Orthorhombic Sr4Ag from first principles

The starting structure is a calculated one from the Alexandria database (agm005545019).

Method
The geometry is from r2SCAN (VASP, 450 eV cutoff) under symmetry constraints. Single-point runs followed with GAM (VASP). Values from PBEsol (VASP) and the machine-learned potential PET-OMat-S follow a separate relaxation.

Computing times, on virtual CPUs of a shared Intel Xeon server
Method | k-points | One run
r2SCAN (VASP) | 5×5×5 | not given
r2SCAN (GPAW) | 5×5×5 | 29 min on 8 CPUs
PBEsol (VASP) | 5×5×5 | not given
GAM (VASP) | 5×5×5 | not given
MS-PBEl (VASP) | 5×5×5 | not given
PET-OMat-S | n/a | under 1 s on 1 CPU
One run is the wall time to compute the 10-atom cell from scratch, at fixed geometry with those k-points, plus any analysis of its bands, orbitals and charges, which differs between methods.

GAM is a nonseparable gradient functional of the Minnesota family, made for molecules, including those with transition metals. The density of states is a broadened average over interpolated bands, and can be 20% or more from the value at the Fermi level itself.

Properties
Property | Method and value
Formation energy (eV/atom) | r2SCAN gives −0.088, PBEsol gives −0.069, PET-OMat-S gives −0.093
Volume per atom (Å³) | r2SCAN gives 49.59, PBEsol gives 46.62, PET-OMat-S gives 49.15
Bulk modulus (GPa) | PET-OMat-S gives 14
Density of states at E_F (states/eV per atom) | r2SCAN gives 0.94, PBEsol gives 0.92, GAM gives 1.04

It has no band gap in r2SCAN, and the states at the Fermi level are mainly Sr d and Sr p. Local-orbital LDA in the program SIESTA has no result, as it relaxes the crystal to another structure.

Stability
At 0 K, PET-OMat-S finds no imaginary vibration in a supercell of 40 atoms.

Structure
data_Sr4Ag
_symmetry_space_group_name_H-M 'Fdd2'
_symmetry_Int_Tables_number 43
_cell_length_a 14.655
_cell_length_b 15.358
_cell_length_c 8.814
_cell_angle_alpha 90
_cell_angle_beta 90
_cell_angle_gamma 90
loop_
_atom_site_label
_atom_site_fract_x
_atom_site_fract_y
_atom_site_fract_z
Sr1 0.3729 0.084 0.2491
Sr2 0.125 0.1676 0.4975
Ag1 0 0 0.5024